Monoclinic TaNb5C3 from first principles

TaNb5C3 was derived from Nb2C (P-31m) by replacing 16.7% of the Nb by Ta in an ordered pattern.

r2SCAN: meta-GGA DFT (our DFT code), gave the structure
HISS: hybrid DFT (our DFT code), relaxed for itself
PBEsol: plane-wave DFT (our DFT code), relaxed for itself
PET-OMAD-S: machine-learned potential, relaxed for itself

Computing times, on virtual CPUs of a shared AMD EPYC server
Method | k-points | One run
r2SCAN (our DFT code) | 7×7×6 | 86 s on 1 CPU
PBEsol (our DFT code) | 7×7×6 | 58 s on 1 CPU
LAK (VASP) | 7×7×6 | not given
mBEEF (VASP) | 7×7×6 | not given
HISS (our DFT code) | 7×7×6 | 82 s on 6 CPUs
PET-OMAD-S | n/a | under 1 s on 1 CPU
One run is the wall time to compute the 9-atom cell from scratch, at fixed geometry with those k-points, plus any analysis of its bands, orbitals and charges, which differs between methods.

The formation energy's elemental references include diamond-cubic C. HISS tends to make a metal's bands too wide and its moments too large, so a GGA is often nearer to measurement. HISS is a doubly range-separated hybrid on PBE, with exact exchange only at middle range. The density of states is a broadened average over interpolated bands, and can be 20% or more from the value at the Fermi level itself.

The crystal is monoclinic (Cm). Its primitive cell in extended XYZ format, in Å:
9
Lattice="5.4274 0 -0.0104 -2.7137 4.699 0.0052 -0.0095 0 4.9412" pbc="T T T"
C 0.009 0 0.005
C -0.007 3.14 2.466
C 2.707 1.559 2.461
Ta 1.83 0 1.227
Nb 3.586 0 3.715
Nb 4.507 1.587 1.22
Nb -1.804 3.111 3.712
Nb 1.794 3.112 1.226
Nb 0.91 1.587 3.707

Property | r2SCAN | HISS | PBEsol | PET-OMAD-S
Formation energy (eV/atom) | −0.622 | n/a | −0.572 | −0.581
Volume per atom (Å³) | 14.00 | 13.69 | 13.72 | 13.76
Bulk modulus (GPa) | n/a | n/a | 261 | 230
Density of states within 0.4 eV of E_F (states/eV per atom) | 0.43 | 0.31 | 0.47 | n/a
Shear modulus (GPa) | n/a | n/a | 133 | 106
Debye temperature from elasticity (K) | n/a | n/a | 529 | 473

It has no band gap in r2SCAN, and the states at the Fermi level are mainly Nb d. It has none in HISS either.

At 0 K, r2SCAN finds no imaginary vibration at the zone centre.